Crystal record: Cd8MgSnS2Te4Se4 (P2/m)

Cd8MgSnS2Te4Se4 was modelled from Pb4SnSSe4 (I4/m; itself made from PbSe by substitution) by replacing 50% of the Se by Te in an ordered pattern, then replacing Pb by Cd, then replacing 50% of the Sn by Mg in an ordered pattern.

Method
VASP relaxed the cell in r2SCAN, with PBE PAW potentials (Mg, S, Se, Cd, Sn_d, Te), a 450 eV cutoff, Gaussian smearing of 0.1 eV. A copy was also relaxed with PBEsol (GPAW) and the machine-learned potential PET-OMat-S.

Computing times, on virtual CPUs of a shared Intel Xeon server
Method | k-points | One run
r2SCAN (VASP) | 6×4×4 | not given
r2SCAN (GPAW) | 6×4×4 | 11 min on 8 CPUs
PBEsol (GPAW) | 6×4×4 | 5.9 min on 8 CPUs
MS-B86bl (VASP) | 6×4×4 | not given
PET-OMat-S | n/a | under 1 s on 1 CPU
One run is the wall time to compute the 20-atom cell from scratch, at fixed geometry with those k-points, plus any analysis of its bands, orbitals and charges, which differs between methods.

A machine-learned potential finds that this structure, once disturbed, distorts and gains at least 15 meV per atom. The formation energy's elemental references include the S8 molecule. The density of states is a broadened average over interpolated bands, and can be 20% or more from the value at the Fermi level itself.

Structure
The crystal is monoclinic, P2/m (No. 10), with a = 9.219 Å, b = 5.810 Å, c = 9.238 Å, β = 90.8°. Its sites are S 1a (0, 0, 0), 1h (1/2, 1/2, 1/2); Te 2m (0.603, 0, 0.188), 2n (0.103, 1/2, 0.702); Se 2n (0.286, 1/2, 0.102), 2m (0.200, 0, 0.397); Mg 1b (0, 1/2, 0); Sn 1g (1/2, 0, 1/2); Cd 2n (0.217, 1/2, 0.396), 2m (0.272, 0, 0.108), 2n (0.579, 1/2, 0.201), 2m (0.086, 0, 0.712).

Properties
Property | r2SCAN | PBEsol | PET-OMat-S
Formation energy (eV/atom) | −0.584 | −0.452 | −0.449
Volume per atom (Å³) | 24.74 | 23.74 | 25.48
Bulk modulus (GPa) | n/a | n/a | 45
Density of states within 0.4 eV of E_F (states/eV per atom) | 0.10 | 0.13 | n/a

It has no band gap in r2SCAN.

Stability
At 0 K, PET-OMat-S finds it unstable, with imaginary vibration at the zone centre (down to 128i cm⁻¹).